Relaxed structures: Nb3Co

One point defect at a time was put into Nb3Co: Co vacancy; Nb-on-Co antisite; Co-on-Nb antisite. The perfect cell has 32 atoms. Its lattice was held, and the atoms relaxed.

Nb3Co (Pm-3n), relaxed in r2SCAN+SOC:
{"group": "Pm-3n", "cell": {"a": 5.056}, "sites": [["Co", "2a", 0, 0, 0], ["Nb", "6c", 0, 0.5, 0.25]]}

A neutral Co vacancy in Nb3Co (Pm-3n), 32-atom cell, relaxed in r2SCAN:
{"group": "Im-3", "cell": {"a": 10.111}, "sites": [["Co", "6b", 0, 0, 0.5], ["Co", "8c", 0.25, 0.25, 0.25], ["Nb", "24g", 0, 0.2516, 0.3746], ["Nb", "24g", 0, 0.2528, 0.1254]]}

A neutral Co vacancy in Nb3Co (Pm-3n), 32-atom cell, relaxed in PBEsol:
{"group": "Im-3", "cell": {"a": 10.036}, "sites": [["Co", "6b", 0, 0, 0.5], ["Co", "8c", 0.25, 0.25, 0.25], ["Nb", "24g", 0, 0.2516, 0.3747], ["Nb", "24g", 0, 0.2521, 0.1255]]}

A neutral Co vacancy in Nb3Co (Pm-3n), 32-atom cell, relaxed in r2SCAN+SOC:
{"group": "Im-3", "cell": {"a": 10.111}, "sites": [["Co", "6b", 0, 0, 0.5], ["Co", "8c", 0.25, 0.25, 0.25], ["Nb", "24g", 0, 0.2516, 0.3746], ["Nb", "24g", 0, 0.2529, 0.1254]]}

A neutral Nb-on-Co antisite in Nb3Co (Pm-3n), 32-atom cell, relaxed in r2SCAN:
{"group": "Im-3", "cell": {"a": 10.111}, "sites": [["Co", "6b", 0, 0, 0.5], ["Co", "8c", 0.25, 0.25, 0.25], ["Nb", "2a", 0, 0, 0], ["Nb", "24g", 0, 0.2509, 0.3759], ["Nb", "24g", 0, 0.2541, 0.1267]]}

A neutral Nb-on-Co antisite in Nb3Co (Pm-3n), 32-atom cell, relaxed in PBEsol:
{"group": "Im-3", "cell": {"a": 10.036}, "sites": [["Co", "6b", 0, 0, 0.5], ["Co", "8c", 0.25, 0.25, 0.25], ["Nb", "2a", 0, 0, 0], ["Nb", "24g", 0, 0.2508, 0.3757], ["Nb", "24g", 0, 0.2545, 0.1265]]}

A neutral Nb-on-Co antisite in Nb3Co (Pm-3n), 32-atom cell, relaxed in r2SCAN+SOC:
{"group": "Im-3", "cell": {"a": 10.111}, "sites": [["Co", "6b", 0, 0, 0.5], ["Co", "8c", 0.25, 0.25, 0.25], ["Nb", "2a", 0, 0, 0], ["Nb", "24g", 0, 0.2508, 0.3759], ["Nb", "24g", 0, 0.2542, 0.1267]]}

A neutral Co-on-Nb antisite in Nb3Co (Pm-3n), 32-atom cell, relaxed in r2SCAN:
{"group": "I-4m2", "cell": {"a": 10.111, "c": 10.111}, "sites": [["Co", "2d", 0, 0.5, 0.75], ["Co", "8i", 0, 0.2502, 0.6216], ["Co", "8i", 0, 0.2512, 0.1228], ["Nb", "2a", 0, 0, 0], ["Nb", "2b", 0, 0, 0.5], ["Nb", "2c", 0, 0.5, 0.25], ["Nb", "4e", 0, 0, 0.249], ["Nb", "4f", 0, 0.5, 0.5112], ["Nb", "16j", 0.1247, 0.2546, 0.8732], ["Nb", "16j", 0.1254, 0.252, 0.374]]}

A neutral Co-on-Nb antisite in Nb3Co (Pm-3n), 32-atom cell, relaxed in PBEsol:
{"group": "I-4m2", "cell": {"a": 10.036, "c": 10.036}, "sites": [["Co", "2d", 0, 0.5, 0.75], ["Co", "8i", 0, 0.2493, 0.6218], ["Co", "8i", 0, 0.2509, 0.123], ["Nb", "2a", 0, 0, 0], ["Nb", "2b", 0, 0, 0.5], ["Nb", "2c", 0, 0.5, 0.25], ["Nb", "4e", 0, 0, 0.2491], ["Nb", "4f", 0, 0.5, 0.511], ["Nb", "16j", 0.1247, 0.2548, 0.8732], ["Nb", "16j", 0.1253, 0.2521, 0.3739]]}

A neutral Co-on-Nb antisite in Nb3Co (Pm-3n), 32-atom cell, relaxed in r2SCAN+SOC:
{"group": "I-4m2", "cell": {"a": 10.111, "c": 10.111}, "sites": [["Co", "2a", 0, 0, 0], ["Co", "8i", 0, 0.2487, 0.3729], ["Co", "8i", 0, 0.2496, 0.8719], ["Nb", "2b", 0, 0, 0.5], ["Nb", "2c", 0, 0.5, 0.25], ["Nb", "2d", 0, 0.5, 0.75], ["Nb", "4e", 0, 0, 0.2388], ["Nb", "4f", 0, 0.5, 0.001], ["Nb", "16j", 0.1248, 0.2454, 0.1232], ["Nb", "16j", 0.1253, 0.2479, 0.6241]]}
